Relaxed structures from a DFT study of C on O's site in TiO2 (P42/mnm)

They can include metastable forms and reference structures, such as a clean host or a free molecule. Learned potentials proposed many of the starting structures, and made any amorphous part.

A periodic cell (CO51Ti26, charge +2), relaxed in HSE06:
78
Lattice="9.1927 0 -2.9531 0 4.5963 -8.8593 4.5963 9.1927 0" pbc="T T T"
Ti 8.822 4.631 -11.654
Ti 6.847 6.99 -10.306
O 10.09 8.211 -10.334
O 8.324 10.038 -10.321
Ti 11.464 11.399 -10.259
O 10.1 12.883 -10.334
O 8.257 5.557 -10.208
Ti 4.651 4.652 -8.89
Ti 4.6 9.292 -8.888
O 5.963 10.653 -8.899
O 7.829 12.36 -8.858
O 12.369 12.36 -8.866
Ti 9.297 4.63 -8.79
O 5.987 6.015 -8.832
O 10.637 6.02 -8.824
O 3.112 7.701 -8.842
O 7.775 7.8 -8.837
Ti 9.208 9.094 -8.774
O 10.584 10.57 -8.841
O 5.498 3.731 -7.372
O 0.866 3.777 -7.392
O 3.66 5.484 -7.406
O 8.292 5.491 -7.352
O 5.489 8.301 -7.406
O 10.091 8.281 -7.35
O 3.69 10.044 -7.382
O 8.302 10.062 -7.393
O 12.865 10.095 -7.415
Ti 6.868 11.633 -7.412
Ti 11.446 11.592 -7.396
Ti 6.9 6.857 -7.341
Ti 11.466 6.868 -7.24
Ti 2.457 7.019 -7.18
O 3.194 3.22 -5.962
Ti 4.768 9.225 -5.973
O 6.007 10.614 -5.96
O 7.781 3.181 -5.909
Ti 4.551 4.6 -5.91
Ti 9.086 4.572 -5.862
O 5.983 6.025 -5.894
O 10.59 5.974 -5.891
O 7.769 7.788 -5.881
Ti 9.144 9.291 -5.898
O 10.578 10.612 -5.9
O 3.241 7.809 -5.84
Ti 2.282 2.297 -4.401
Ti 6.815 2.294 -4.407
O 10.073 3.629 -4.415
O 0.895 3.726 -4.43
O 5.49 3.73 -4.436
O 3.708 5.501 -4.42
O 8.292 5.451 -4.413
Ti 6.886 6.947 -4.426
Ti 11.396 6.871 -4.363
O 5.485 8.329 -4.409
O 10.091 8.287 -4.425
O 8.303 10.078 -4.423
O 12.856 10.105 -4.43
O 1.364 1.443 -3.083
Ti 4.439 9.307 -3.09
O 3.234 3.182 -3.038
Ti 9.253 4.47 -2.969
Ti 4.635 4.684 -2.976
O 12.366 7.668 -2.963
Ti 9.228 9.142 -2.956
O 6.021 1.389 -2.939
O 7.768 3.186 -2.932
O 10.563 5.947 -2.932
O 5.976 6.057 -2.9
O 3.219 7.776 -2.902
O 7.814 7.766 -2.947
O 3.768 0.903 -1.487
Ti 2.439 2.361 -1.55
O 5.467 3.711 -1.465
O 3.659 5.432 -1.48
Ti 7.107 6.74 -1.469
O 5.749 8.711 -1.321
C 1.322 0.661 -0.81

A periodic cell (CO51Ti26, charge +1, net moment 1 μB), relaxed in HSE06:
78
Lattice="9.1927 0 -2.9531 0 4.5963 -8.8593 4.5963 9.1927 0" pbc="T T T"
Ti 6.857 6.984 -10.307
O 10.082 8.22 -10.341
O 8.312 10.062 -10.318
Ti 11.48 11.425 -10.272
O 10.107 12.876 -10.332
O 8.282 5.562 -10.234
Ti 4.637 4.65 -8.897
Ti 4.567 9.253 -8.89
O 5.963 10.647 -8.89
O 12.371 12.368 -8.863
Ti 9.289 4.629 -8.804
O 6 6.011 -8.835
O 10.635 6.007 -8.832
O 3.131 7.728 -8.823
O 7.778 7.801 -8.84
Ti 9.204 9.124 -8.784
O 10.592 10.571 -8.849
O 7.827 12.376 -8.847
O 0.854 3.742 -7.37
O 5.505 3.727 -7.379
O 3.693 5.494 -7.39
O 8.294 5.496 -7.354
O 5.489 8.3 -7.398
O 10.094 8.282 -7.36
O 3.696 10.054 -7.381
O 8.301 10.06 -7.397
O 12.87 10.089 -7.4
Ti 6.849 11.627 -7.403
Ti 11.45 11.576 -7.394
Ti 6.903 6.865 -7.34
Ti 11.465 6.865 -7.256
Ti 2.458 7.009 -7.205
O 3.199 3.216 -5.956
Ti 4.766 9.238 -5.962
O 6.012 10.606 -5.951
O 7.779 3.187 -5.912
Ti 4.567 4.594 -5.914
Ti 9.094 4.572 -5.867
O 5.991 6.016 -5.894
O 10.588 5.977 -5.895
O 3.228 7.807 -5.852
O 7.772 7.79 -5.881
Ti 9.143 9.269 -5.902
O 10.559 10.624 -5.914
O 12.792 10.08 -4.467
Ti 2.307 2.32 -4.372
Ti 6.82 2.278 -4.412
O 0.894 3.726 -4.426
O 5.489 3.729 -4.43
O 10.061 3.656 -4.411
O 3.706 5.496 -4.422
O 8.283 5.464 -4.415
Ti 6.881 6.927 -4.408
Ti 11.403 6.89 -4.37
O 5.481 8.314 -4.42
O 10.102 8.289 -4.441
O 8.312 10.077 -4.426
O 1.363 1.421 -3.096
Ti 4.468 9.285 -3.07
O 3.233 3.182 -3.019
Ti 9.234 4.5 -2.953
Ti 4.597 4.64 -2.973
O 12.378 7.686 -2.967
O 6.028 1.391 -2.941
O 7.77 3.189 -2.939
O 10.567 5.961 -2.935
O 5.968 6.064 -2.896
O 3.227 7.757 -2.914
O 7.808 7.775 -2.949
Ti 9.213 9.158 -2.947
Ti 8.873 0.063 -2.847
O 3.821 0.913 -1.515
Ti 2.332 2.295 -1.496
O 5.475 3.709 -1.465
O 3.66 5.433 -1.476
Ti 7.05 6.777 -1.454
O 5.721 8.696 -1.31
C 1.413 0.677 -0.747

A periodic cell (CO51Ti26), relaxed in HSE06:
78
Lattice="9.1927 0 -2.9531 0 4.5963 -8.8593 4.5963 9.1927 0" pbc="T T T"
O 10.027 7.681 -10.939
Ti 6.899 6.937 -10.358
O 8.244 5.493 -10.293
O 8.369 10 -10.333
Ti 11.546 11.472 -10.341
O 10.093 12.879 -10.335
O 3.336 7.769 -8.888
O 7.785 7.802 -8.857
O 10.599 10.528 -8.865
O 6.027 10.614 -8.865
O 7.827 12.348 -8.851
O 12.385 12.354 -8.861
Ti 4.708 4.521 -8.845
Ti 9.203 4.691 -8.843
O 5.981 6.01 -8.849
O 10.634 5.993 -8.815
Ti 4.655 9.168 -8.85
C 1.098 6.496 -8.68
Ti 9.054 9.321 -8.669
O 0.904 3.749 -7.397
O 5.517 3.674 -7.377
O 3.733 5.421 -7.399
O 8.291 5.503 -7.414
Ti 2.586 6.857 -7.376
Ti 6.907 6.871 -7.381
Ti 11.442 6.903 -7.375
O 5.505 8.305 -7.35
O 10.044 8.305 -7.377
O 3.732 10.088 -7.388
O 12.925 10.098 -7.353
Ti 11.523 11.456 -7.401
Ti 6.81 11.609 -7.373
O 8.256 10.105 -7.327
O 3.192 3.202 -5.903
O 7.764 3.176 -5.916
Ti 4.626 4.548 -5.851
Ti 9.228 4.545 -5.9
O 6.005 5.99 -5.912
O 10.588 6.026 -5.912
O 7.788 7.773 -5.888
Ti 4.611 9.221 -5.9
O 5.991 10.627 -5.905
O 10.573 10.576 -5.915
O 3.161 7.889 -5.843
Ti 9.239 9.142 -5.805
O 10.104 3.74 -4.525
O 12.842 10.066 -4.469
Ti 2.289 2.307 -4.413
Ti 6.889 2.267 -4.444
O 0.88 3.7 -4.445
O 5.47 3.699 -4.428
O 3.733 5.518 -4.446
O 8.281 5.465 -4.444
Ti 6.867 6.908 -4.433
Ti 11.546 6.878 -4.404
O 5.497 8.293 -4.424
O 10.079 8.283 -4.4
O 8.299 10.072 -4.41
O 1.414 1.403 -2.97
O 3.193 3.241 -2.987
O 7.696 3.197 -2.998
Ti 9.166 4.654 -3.024
Ti 9.229 0.163 -2.946
O 5.971 1.394 -2.933
Ti 4.551 4.612 -2.944
O 10.61 5.925 -2.927
O 6.003 6.025 -2.926
O 3.213 7.779 -2.916
O 7.807 7.762 -2.949
O 12.337 7.77 -2.941
Ti 4.598 9.175 -2.942
Ti 9.173 9.216 -2.908
Ti 2.333 2.247 -1.463
O 5.51 3.732 -1.491
O 3.713 5.493 -1.46
Ti 6.895 6.921 -1.471
O 3.663 0.841 -1.443
O 5.567 8.396 -1.424

A periodic cell (CO51Ti26, charge -1, net moment 1 μB), relaxed in HSE06:
78
Lattice="9.1927 0 -2.9531 0 4.5963 -8.8593 4.5963 9.1927 0" pbc="T T T"
Ti 13.763 13.769 -11.803
O 8.259 5.469 -10.317
Ti 6.905 6.888 -10.347
O 10.084 8.302 -10.329
O 8.292 10.08 -10.333
Ti 11.483 11.478 -10.342
O 10.08 12.891 -10.335
Ti 4.617 4.609 -8.864
C 1.387 5.982 -8.865
O 5.99 6.006 -8.855
O 3.231 7.828 -8.854
O 7.785 7.783 -8.864
Ti 4.64 9.234 -8.871
Ti 9.192 9.196 -8.858
O 6.004 10.599 -8.864
O 7.78 12.395 -8.866
O 12.367 12.369 -8.86
Ti 9.243 4.654 -8.846
O 10.592 5.993 -8.819
O 10.587 10.583 -8.849
O 5.493 3.707 -7.39
O 3.714 5.501 -7.385
O 8.29 5.486 -7.379
Ti 2.346 6.922 -7.411
Ti 6.896 6.907 -7.378
O 5.495 8.304 -7.38
O 10.076 8.297 -7.378
O 3.708 10.084 -7.379
O 8.294 10.083 -7.383
O 12.905 10.1 -7.375
Ti 6.883 11.516 -7.357
Ti 11.525 11.505 -7.412
O 5.469 12.862 -7.363
O 3.199 3.203 -5.932
O 7.788 3.184 -5.908
Ti 4.595 4.576 -5.908
Ti 9.192 4.601 -5.898
O 6.002 6.008 -5.91
O 10.586 5.983 -5.901
O 7.786 7.783 -5.909
Ti 4.597 9.195 -5.903
Ti 9.199 9.214 -5.919
O 6.009 10.595 -5.915
O 10.583 10.594 -5.905
O 3.221 7.829 -5.815
O 5.509 3.713 -4.451
Ti 2.285 2.295 -4.397
Ti 6.896 2.272 -4.446
O 0.879 3.695 -4.432
O 10.087 3.707 -4.431
O 3.721 5.503 -4.443
O 8.29 5.481 -4.43
Ti 2.324 6.916 -4.431
Ti 6.881 6.886 -4.44
Ti 11.474 6.89 -4.447
O 5.503 8.303 -4.421
O 10.078 8.292 -4.429
O 8.299 10.078 -4.433
O 12.861 10.066 -4.447
O 3.227 3.224 -3.055
O 1.405 1.401 -2.989
O 5.992 1.403 -2.958
O 7.791 3.171 -2.953
Ti 4.603 4.6 -2.967
O 6.011 5.999 -2.962
O 12.33 7.726 -2.954
O 7.793 7.788 -2.951
Ti 9.186 9.189 -2.964
Ti 9.197 4.595 -2.944
O 10.571 5.97 -2.947
O 3.182 7.781 -2.937
Ti 4.634 9.22 -2.947
O 3.717 0.904 -1.482
O 5.493 3.704 -1.485
O 3.708 5.482 -1.488
Ti 6.901 6.921 -1.478
O 5.473 8.264 -1.494
Ti 2.354 2.351 -1.437

A periodic cell (CO51Ti26, charge -2), relaxed in HSE06:
78
Lattice="9.1927 0 -2.9531 0 4.5963 -8.8593 4.5963 9.1927 0" pbc="T T T"
Ti 11.495 11.497 -10.368
O 8.255 5.469 -10.299
Ti 6.907 6.867 -10.333
O 10.085 8.34 -10.304
O 8.288 10.089 -10.34
O 10.089 12.889 -10.328
Ti 4.574 4.597 -8.859
Ti 0.054 4.65 -8.859
C 1.397 5.989 -8.861
O 5.991 6.013 -8.855
O 3.228 7.825 -8.858
O 7.783 7.791 -8.861
Ti 4.599 9.192 -8.874
Ti 9.188 9.221 -8.858
O 6.011 10.605 -8.862
O 7.775 12.413 -8.865
O 12.378 12.373 -8.858
Ti 9.206 4.618 -8.845
O 10.592 5.991 -8.824
O 10.585 10.596 -8.844
Ti 2.277 6.871 -7.456
O 5.498 3.704 -7.396
O 3.752 5.499 -7.357
O 8.286 5.492 -7.386
Ti 6.9 6.903 -7.379
O 5.493 8.303 -7.382
O 10.078 8.304 -7.381
O 3.706 10.085 -7.382
O 8.295 10.093 -7.374
O 12.901 10.096 -7.382
Ti 11.507 11.497 -7.407
Ti 6.854 11.5 -7.348
O 5.464 12.855 -7.348
O 3.201 3.202 -5.92
O 7.788 3.191 -5.91
Ti 4.599 4.586 -5.914
Ti 9.207 4.617 -5.888
O 6.014 6.008 -5.905
O 10.586 5.997 -5.908
O 7.793 7.792 -5.913
Ti 4.57 9.167 -5.908
Ti 9.193 9.201 -5.914
O 6.013 10.599 -5.908
O 10.588 10.603 -5.909
O 3.219 7.823 -5.824
O 10.085 3.74 -4.455
Ti 2.313 6.907 -4.453
O 12.862 10.067 -4.469
Ti 2.297 2.304 -4.4
Ti 6.913 2.28 -4.449
O 0.882 3.698 -4.425
O 5.519 3.714 -4.434
O 3.723 5.501 -4.442
O 8.291 5.494 -4.423
Ti 6.892 6.88 -4.42
Ti 11.498 6.907 -4.442
O 5.504 8.306 -4.431
O 10.089 8.295 -4.442
O 8.306 10.081 -4.429
O 1.406 1.399 -2.985
O 6.011 1.403 -2.961
O 3.228 3.225 -3.045
O 7.811 3.17 -2.951
Ti 4.581 4.559 -2.969
O 6.016 6.01 -2.962
O 12.333 7.737 -2.955
O 7.798 7.794 -2.954
Ti 4.618 9.202 -2.957
Ti 9.192 9.19 -2.952
Ti 9.21 4.575 -2.939
O 10.579 5.977 -2.95
O 3.188 7.778 -2.948
O 3.752 0.902 -1.508
O 5.496 3.706 -1.483
O 3.71 5.486 -1.485
Ti 6.878 6.903 -1.472
O 5.469 8.261 -1.511
Ti 2.287 2.281 -1.397

A periodic cell (CO51Ti26, charge +5, net moment 1 μB), relaxed in HSE06:
78
Lattice="9.1927 0 -2.9531 0 4.5963 -8.8593 4.5963 9.1927 0" pbc="T T T"
O 8.749 5.868 -10.397
O 8.336 10.046 -10.367
O 10.077 12.876 -10.384
Ti 6.636 7.129 -10.331
O 9.894 7.831 -10.301
Ti 11.359 11.372 -10.333
C 9.692 6.651 -9.902
O 10.358 6.112 -8.963
Ti 4.665 4.501 -8.909
O 3.267 7.781 -8.88
O 7.714 7.808 -8.858
Ti 4.584 9.491 -8.904
O 6.016 10.638 -8.884
O 10.558 10.55 -8.887
O 7.866 12.321 -8.9
O 12.356 12.393 -8.922
Ti 9.196 4.312 -8.8
O 5.837 6.094 -8.817
Ti 9.078 9.3 -8.762
O 0.912 3.726 -7.425
O 5.54 3.676 -7.41
O 3.642 5.307 -7.438
O 8.288 5.402 -7.424
Ti 7.075 6.801 -7.408
Ti 4.035 7.055 -7.415
O 5.412 8.33 -7.435
O 10.078 8.313 -7.425
O 8.284 10.078 -7.366
O 3.694 10.165 -7.398
O 12.863 10.151 -7.431
Ti 6.931 11.608 -7.438
Ti 11.501 11.483 -7.31
O 10.578 6.002 -5.975
O 5.828 6.112 -6.041
O 6.014 10.652 -5.95
O 3.228 3.159 -5.927
O 7.801 3.162 -5.908
Ti 4.652 4.445 -5.911
Ti 9.203 4.558 -5.893
O 7.818 7.738 -5.942
O 3.329 7.815 -5.912
Ti 9.281 9.133 -5.891
O 10.607 10.579 -5.891
Ti 4.613 9.396 -5.838
Ti 2.354 2.174 -4.485
O 0.922 3.672 -4.45
O 8.289 5.431 -4.474
O 3.657 5.506 -4.51
Ti 11.333 6.815 -4.48
Ti 6.769 7.03 -4.517
O 5.55 8.37 -4.501
O 8.312 10.072 -4.456
Ti 6.949 2.22 -4.379
O 5.488 3.748 -4.432
O 10.094 3.656 -4.415
Ti 2.388 7.025 -4.42
O 10.075 8.283 -4.43
O 8.364 0.983 -4.286
Ti 9.045 4.576 -3.06
Ti 4.597 4.792 -3.074
O 3.243 3.247 -3.016
O 7.668 3.268 -2.954
O 10.567 5.92 -2.964
O 5.985 6.063 -2.996
O 3.16 7.804 -2.992
O 7.789 7.786 -3.006
O 12.318 7.757 -2.985
O 5.999 1.404 -2.903
O 1.495 1.469 -2.933
Ti 9.153 9.237 -2.928
Ti 4.651 9.27 -2.91
Ti 2.478 2.488 -1.646
Ti 6.984 6.915 -1.565
O 3.668 0.884 -1.474
O 5.434 3.817 -1.511
O 3.659 5.553 -1.532
O 5.586 8.32 -1.383
Ti 4.458 8.921 -0.106

A periodic cell (CO51Ti26, charge +6), relaxed in DD-RSH-CAM:
78
Lattice="9.1927 0 -2.9531 0 4.5963 -8.8593 4.5963 9.1927 0" pbc="T T T"
O 8.76 5.854 -10.416
O 8.334 10.044 -10.366
O 10.07 12.874 -10.376
Ti 6.643 7.129 -10.329
O 9.879 7.821 -10.289
Ti 11.335 11.375 -10.332
C 9.687 6.64 -9.905
O 10.343 6.102 -8.97
Ti 4.65 4.509 -8.913
O 3.287 7.786 -8.887
O 7.711 7.794 -8.855
Ti 4.58 9.488 -8.925
O 10.573 10.535 -8.879
O 6.013 10.655 -8.902
O 7.828 12.341 -8.914
O 12.357 12.364 -8.903
Ti 9.197 4.298 -8.788
O 5.839 6.101 -8.812
Ti 9.095 9.275 -8.754
Ti 6.925 11.579 -7.454
O 0.89 3.709 -7.436
O 5.535 3.671 -7.412
O 3.673 5.309 -7.428
O 8.286 5.393 -7.42
Ti 7.076 6.796 -7.402
Ti 4.038 7.071 -7.396
O 10.07 8.31 -7.416
O 5.4 8.351 -7.415
O 8.282 10.079 -7.38
O 12.922 10.138 -7.35
O 3.699 10.167 -7.394
Ti 11.484 11.497 -7.309
O 10.582 6.002 -5.971
O 5.828 6.126 -6.031
O 3.22 3.16 -5.94
O 7.793 3.155 -5.902
Ti 4.66 4.458 -5.908
Ti 9.206 4.558 -5.899
O 7.797 7.745 -5.933
O 3.34 7.834 -5.895
Ti 9.275 9.152 -5.893
Ti 4.591 9.425 -5.869
O 10.604 10.583 -5.892
O 6.018 10.652 -5.944
Ti 2.388 2.21 -4.515
O 8.304 5.423 -4.472
O 3.669 5.504 -4.511
Ti 11.341 6.831 -4.495
Ti 6.772 7.054 -4.504
O 8.363 0.915 -4.372
Ti 6.919 2.242 -4.381
O 0.924 3.665 -4.446
O 5.488 3.736 -4.432
O 10.101 3.651 -4.415
Ti 2.393 7.025 -4.405
O 10.064 8.288 -4.432
O 5.531 8.415 -4.424
O 8.311 10.076 -4.45
Ti 9.065 4.571 -3.07
Ti 4.604 4.793 -3.07
O 3.238 3.243 -3.014
O 7.68 3.246 -2.965
O 10.57 5.924 -2.962
O 5.997 6.06 -3.007
O 3.151 7.798 -2.99
O 7.782 7.79 -3.001
O 12.307 7.76 -2.969
O 6.015 1.403 -2.904
O 1.474 1.453 -2.932
Ti 9.163 9.23 -2.941
Ti 4.714 9.342 -2.913
Ti 2.495 2.492 -1.633
Ti 7.018 6.862 -1.57
O 3.676 0.891 -1.48
O 5.441 3.828 -1.511
O 3.661 5.552 -1.532
O 5.499 8.335 -1.462
Ti 4.446 8.898 -0.09

A periodic cell (CO51Ti26, charge +5, net moment 1 μB), relaxed in DD-RSH-CAM:
78
Lattice="9.1927 0 -2.9531 0 4.5963 -8.8593 4.5963 9.1927 0" pbc="T T T"
O 8.772 5.56 -10.44
O 10.112 8.241 -10.351
O 10.063 12.894 -10.364
Ti 6.725 7.094 -10.342
O 8.292 10.034 -10.337
Ti 11.3 11.416 -10.282
Ti 4.63 4.652 -8.873
O 6.049 5.993 -8.912
O 3.146 7.765 -8.926
O 7.778 7.771 -8.87
Ti 9.212 9.05 -8.862
Ti 4.613 9.402 -8.862
O 7.87 12.357 -8.927
O 12.312 12.353 -8.897
O 10.568 10.552 -8.835
O 5.977 10.701 -8.846
Ti 8.929 4.454 -8.569
O 1.151 4.113 -7.626
Ti 7.144 11.428 -7.47
O 5.487 3.718 -7.395
O 3.729 5.546 -7.438
Ti 6.794 6.962 -7.394
O 10.085 8.237 -7.397
O 5.459 8.325 -7.42
O 3.66 10.071 -7.392
O 8.329 10.057 -7.408
O 12.926 10.118 -7.399
C 0.925 5.391 -7.298
O 8.232 5.451 -7.315
Ti 2.571 7.104 -7.348
Ti 11.419 11.422 -7.311
O 1.374 5.844 -6.145
O 3.216 3.204 -5.954
O 6.001 10.676 -6.003
O 7.766 3.154 -5.897
Ti 4.655 4.606 -5.937
O 5.988 6.042 -5.916
O 10.596 5.972 -5.926
O 7.784 7.784 -5.94
Ti 9.207 9.113 -5.873
Ti 4.643 9.29 -5.93
O 10.592 10.572 -5.898
Ti 9.165 4.52 -5.782
O 3.223 7.825 -5.843
Ti 2.337 2.277 -4.588
O 3.712 5.528 -4.466
Ti 6.922 6.917 -4.474
O 5.53 8.369 -4.46
O 8.299 10.085 -4.471
Ti 6.865 2.306 -4.409
O 10.089 3.633 -4.419
O 0.839 3.672 -4.437
O 5.495 3.743 -4.446
O 8.307 5.462 -4.426
Ti 11.343 6.757 -4.425
O 10.058 8.277 -4.427
O 12.925 10.084 -4.443
Ti 2.411 6.993 -4.272
Ti 13.533 8.898 -3.206
O 3.236 3.265 -3.073
O 1.468 1.458 -2.985
O 7.759 3.186 -2.957
Ti 4.642 4.766 -3.033
O 6.016 6.04 -2.98
O 7.8 7.794 -2.973
Ti 4.747 9.325 -3.039
O 6.028 1.4 -2.926
Ti 9.138 4.533 -2.899
O 10.542 5.95 -2.942
O 12.297 7.689 -2.947
O 3.172 7.776 -2.92
Ti 9.196 9.227 -2.949
Ti 2.495 2.477 -1.717
O 3.684 0.929 -1.491
O 5.464 3.767 -1.484
O 3.676 5.501 -1.491
Ti 6.992 6.914 -1.536
O 5.507 8.32 -1.533

A periodic cell (CO51Ti26, charge +4), relaxed in DD-RSH-CAM:
78
Lattice="9.1927 0 -2.9531 0 4.5963 -8.8593 4.5963 9.1927 0" pbc="T T T"
C 9.137 6.697 -11.19
O 9.918 7.674 -10.571
O 8.355 10.007 -10.359
O 8.45 5.794 -10.337
Ti 6.653 6.919 -10.26
Ti 11.484 11.502 -10.293
O 10.078 12.89 -10.341
Ti 4.603 4.551 -8.852
O 6.01 5.972 -8.851
O 3.113 7.691 -8.857
O 6.013 10.616 -8.87
O 10.623 10.559 -8.886
O 7.83 12.349 -8.872
O 12.396 12.401 -8.892
Ti 9.346 4.614 -8.78
O 7.719 7.815 -8.83
Ti 4.651 9.287 -8.828
Ti 9.029 9.23 -8.724
Ti 11.529 11.48 -7.453
O 5.514 3.687 -7.389
O 0.94 3.809 -7.441
O 3.711 5.44 -7.393
O 8.339 5.484 -7.402
Ti 6.973 6.867 -7.358
O 5.467 8.295 -7.387
O 10.061 8.287 -7.4
O 3.73 10.093 -7.4
O 8.289 10.079 -7.369
O 12.936 10.097 -7.391
Ti 6.885 11.611 -7.404
Ti 11.441 6.871 -7.295
Ti 2.566 6.906 -7.241
O 3.213 3.177 -5.92
O 7.788 3.159 -5.914
Ti 4.697 4.537 -5.875
Ti 9.14 4.487 -5.901
O 1.51 5.954 -5.86
O 6.028 5.993 -5.901
O 10.61 6.019 -5.887
O 3.198 7.839 -5.887
O 7.807 7.758 -5.895
Ti 4.662 9.222 -5.949
O 6.01 10.628 -5.946
O 10.604 10.574 -5.922
Ti 9.251 9.113 -5.846
Ti 2.351 2.196 -4.513
Ti 6.842 2.173 -4.501
O 10.13 3.705 -4.48
Ti 6.842 6.946 -4.451
Ti 11.546 6.903 -4.452
O 12.858 10.026 -4.511
O 0.906 3.702 -4.438
O 5.561 3.711 -4.404
O 8.296 5.417 -4.403
O 3.761 5.49 -4.441
O 5.521 8.312 -4.449
O 10.094 8.292 -4.41
O 8.308 10.061 -4.443
O 1.449 1.44 -2.964
O 3.251 3.212 -3.018
Ti 4.62 4.724 -2.989
Ti 9.264 4.73 -3.042
O 7.808 7.763 -2.953
Ti 4.633 9.264 -2.994
O 5.998 1.419 -2.942
O 8.103 2.889 -2.905
O 10.641 5.949 -2.934
O 6.016 6.033 -2.933
O 3.22 7.762 -2.941
O 12.354 7.83 -2.937
Ti 9.163 9.172 -2.906
Ti 2.442 2.461 -1.651
O 3.686 0.886 -1.461
O 5.489 3.726 -1.487
O 3.71 5.483 -1.466
Ti 6.954 6.883 -1.497
O 5.564 8.379 -1.443
Ti 4.542 9.105 -0.095

A periodic cell (CO51Ti26, charge +3, net moment 1 μB), relaxed in DD-RSH-CAM:
78
Lattice="9.1927 0 -2.9531 0 4.5963 -8.8593 4.5963 9.1927 0" pbc="T T T"
O 8.717 5.613 -10.413
Ti 6.798 7.079 -10.361
O 10.075 8.266 -10.324
O 8.3 10.065 -10.324
Ti 11.35 11.462 -10.318
O 10.062 12.899 -10.347
Ti 4.629 4.674 -8.872
O 6.051 5.993 -8.906
O 3.053 7.657 -8.876
O 7.792 7.787 -8.857
Ti 9.22 9.112 -8.858
Ti 4.641 9.36 -8.859
O 7.829 12.379 -8.899
O 12.379 12.395 -8.894
O 10.589 10.587 -8.838
O 5.97 10.68 -8.847
O 10.612 5.994 -8.66
Ti 9.111 4.523 -8.646
C 0.845 5.43 -7.767
O 1.025 4.099 -7.475
O 5.497 3.72 -7.399
O 3.708 5.493 -7.398
Ti 6.862 6.916 -7.398
Ti 11.484 6.888 -7.392
O 5.474 8.305 -7.422
O 10.092 8.319 -7.363
O 3.672 10.051 -7.403
O 8.309 10.089 -7.397
O 12.914 10.099 -7.422
Ti 7.108 11.447 -7.44
Ti 11.459 11.497 -7.365
O 8.274 5.461 -7.348
Ti 2.396 6.938 -7.315
Ti 4.598 9.215 -5.977
O 5.988 10.657 -5.989
O 3.207 3.196 -5.932
O 7.772 3.184 -5.907
Ti 4.621 4.574 -5.92
O 6.01 6.02 -5.922
O 10.586 5.971 -5.88
O 3.206 7.801 -5.867
O 7.794 7.785 -5.93
Ti 9.244 9.159 -5.875
O 10.596 10.61 -5.914
Ti 9.17 4.558 -5.806
Ti 2.276 2.225 -4.538
Ti 11.447 6.834 -4.496
Ti 6.925 6.903 -4.489
O 5.512 8.325 -4.478
O 12.908 10.11 -4.5
Ti 6.884 2.309 -4.431
O 10.069 3.649 -4.418
O 0.87 3.669 -4.41
O 5.494 3.72 -4.438
O 3.759 5.515 -4.435
O 8.302 5.474 -4.424
O 10.075 8.306 -4.428
O 8.304 10.091 -4.449
Ti 13.569 8.942 -3.275
Ti 4.626 9.215 -3.097
O 1.445 1.428 -2.991
O 3.223 3.235 -3.024
O 7.762 3.212 -2.965
Ti 4.65 4.73 -3.019
O 6.027 6.02 -2.965
O 7.811 7.788 -2.977
Ti 9.202 9.225 -2.954
O 6.047 1.397 -2.926
Ti 9.203 4.588 -2.913
O 10.555 5.968 -2.938
O 12.311 7.696 -2.915
O 3.202 7.784 -2.87
Ti 2.438 2.437 -1.685
O 5.535 8.314 -1.56
O 3.692 0.909 -1.488
O 5.488 3.734 -1.466
O 3.693 5.467 -1.477
Ti 6.991 6.923 -1.535

A periodic cell (CO51Ti26, charge +2), relaxed in DD-RSH-CAM:
78
Lattice="9.1927 0 -2.9531 0 4.5963 -8.8593 4.5963 9.1927 0" pbc="T T T"
Ti 8.824 4.617 -11.652
Ti 6.847 6.982 -10.307
O 10.092 8.218 -10.331
O 8.332 10.033 -10.32
Ti 11.461 11.404 -10.265
O 10.093 12.885 -10.331
O 8.256 5.551 -10.215
Ti 4.651 4.65 -8.885
Ti 4.611 9.289 -8.885
O 5.973 10.651 -8.9
O 7.819 12.363 -8.86
O 12.361 12.359 -8.863
Ti 9.287 4.631 -8.792
O 5.988 6.019 -8.831
O 10.639 6.023 -8.824
O 3.102 7.691 -8.843
O 7.775 7.796 -8.837
Ti 9.207 9.1 -8.776
O 10.587 10.571 -8.84
O 5.494 3.733 -7.373
O 0.857 3.77 -7.388
O 3.667 5.488 -7.4
O 8.297 5.488 -7.351
O 5.485 8.306 -7.402
O 3.694 10.047 -7.384
O 8.309 10.059 -7.39
O 12.871 10.098 -7.414
Ti 6.868 11.622 -7.41
Ti 11.444 11.584 -7.394
Ti 6.902 6.863 -7.342
O 10.09 8.282 -7.349
Ti 11.47 6.87 -7.248
Ti 2.456 7.021 -7.182
O 3.188 3.22 -5.961
Ti 4.754 9.23 -5.968
O 6.01 10.616 -5.959
O 7.777 3.182 -5.908
Ti 4.558 4.6 -5.908
Ti 9.095 4.569 -5.864
O 5.988 6.026 -5.894
O 10.595 5.978 -5.889
O 7.766 7.787 -5.88
Ti 9.153 9.28 -5.897
O 10.579 10.615 -5.898
O 3.236 7.81 -5.839
Ti 2.286 2.298 -4.413
Ti 6.823 2.298 -4.409
O 10.073 3.632 -4.415
O 0.89 3.728 -4.432
O 5.487 3.733 -4.435
O 8.298 5.449 -4.413
O 3.713 5.502 -4.417
Ti 6.884 6.943 -4.426
Ti 11.398 6.868 -4.372
O 5.48 8.333 -4.412
O 10.088 8.288 -4.422
O 8.307 10.076 -4.424
O 12.852 10.1 -4.43
O 1.368 1.447 -3.086
Ti 4.446 9.31 -3.086
O 3.23 3.181 -3.039
Ti 9.249 4.479 -2.97
Ti 4.633 4.678 -2.972
O 12.351 7.67 -2.96
Ti 9.224 9.15 -2.954
O 6.022 1.393 -2.939
O 7.77 3.183 -2.931
O 10.567 5.947 -2.934
O 5.986 6.055 -2.9
O 3.215 7.779 -2.904
O 7.811 7.762 -2.944
Ti 2.436 2.36 -1.56
O 3.77 0.904 -1.487
O 5.468 3.715 -1.464
O 3.67 5.435 -1.477
Ti 7.115 6.737 -1.47
O 5.729 8.716 -1.329
C 1.314 0.658 -0.81
